Relaxed structures: Nb2MoReS8

A uniaxial stress strained Nb2MoReS8 along [100]. Positive strain is tensile. Indices refer to the conventional cell of the ordered crystal (Pmm2). The atoms and the rest of the lattice relaxed, so that the only stress is the imposed one.

Nb2MoReS8 (Pmm2), -1.6% uniaxial strain along [100], relaxed in PBE+D3(BJ) (VASP):
{"group": "Pmm2", "cell": {"a": 3.153, "b": 11.953, "c": 5.573}, "sites": [["Mo", "1b", 0, 0.5, 0.665], ["Nb", "1a", 0, 0, 0.332], ["Nb", "1d", 0.5, 0.5, 0.17], ["Re", "1c", 0.5, 0, 0.8352], ["S", "2g", 0, 0.1298, 0.6718], ["S", "2g", 0, 0.3671, 0.3396], ["S", "2h", 0.5, 0.1331, 0.1569], ["S", "2h", 0.5, 0.3697, 0.8306]]}

Nb2MoReS8 (Pmm2), -0.8% uniaxial strain along [100], relaxed in PBE+D3(BJ) (VASP):
{"group": "Pmm2", "cell": {"a": 3.178, "b": 11.943, "c": 5.563}, "sites": [["Mo", "1b", 0, 0.5, 0.6648], ["Nb", "1a", 0, 0, 0.3322], ["Nb", "1d", 0.5, 0.5, 0.1699], ["Re", "1c", 0.5, 0, 0.8355], ["S", "2g", 0, 0.1296, 0.6727], ["S", "2g", 0, 0.3673, 0.3387], ["S", "2h", 0.5, 0.1329, 0.1578], ["S", "2h", 0.5, 0.3699, 0.8296]]}

Nb2MoReS8 (Pmm2), +0.8% uniaxial strain along [100], relaxed in PBE+D3(BJ) (VASP):
{"group": "Pmm2", "cell": {"a": 3.23, "b": 11.921, "c": 5.544}, "sites": [["Mo", "1b", 0, 0.5, 0.6646], ["Nb", "1a", 0, 0, 0.3323], ["Nb", "1d", 0.5, 0.5, 0.1699], ["Re", "1c", 0.5, 0, 0.8358], ["S", "2g", 0, 0.1293, 0.6743], ["S", "2g", 0, 0.3678, 0.3373], ["S", "2h", 0.5, 0.1326, 0.1592], ["S", "2h", 0.5, 0.3703, 0.828]]}

Nb2MoReS8 (Pmm2), +1.6% uniaxial strain along [100], relaxed in PBE+D3(BJ) (VASP):
{"group": "Pmm2", "cell": {"a": 3.255, "b": 11.91, "c": 5.533}, "sites": [["Mo", "1b", 0, 0.5, 0.6645], ["Nb", "1a", 0, 0, 0.3323], ["Nb", "1d", 0.5, 0.5, 0.1699], ["Re", "1c", 0.5, 0, 0.836], ["S", "2g", 0, 0.1291, 0.6751], ["S", "2g", 0, 0.3681, 0.3365], ["S", "2h", 0.5, 0.1324, 0.16], ["S", "2h", 0.5, 0.3705, 0.8271]]}

Nb2MoReS8 (Pmm2), +1.6% uniaxial strain along [100], other dimensions held, relaxed in PBE+D3(BJ) (VASP):
{"group": "Pmm2", "cell": {"a": 3.255, "b": 11.931, "c": 5.554}, "sites": [["Mo", "1b", 0, 0.5, 0.6644], ["Nb", "1a", 0, 0, 0.3323], ["Nb", "1d", 0.5, 0.5, 0.1699], ["Re", "1c", 0.5, 0, 0.836], ["S", "2g", 0, 0.1287, 0.6749], ["S", "2g", 0, 0.3684, 0.3368], ["S", "2h", 0.5, 0.132, 0.1596], ["S", "2h", 0.5, 0.3709, 0.8274]]}
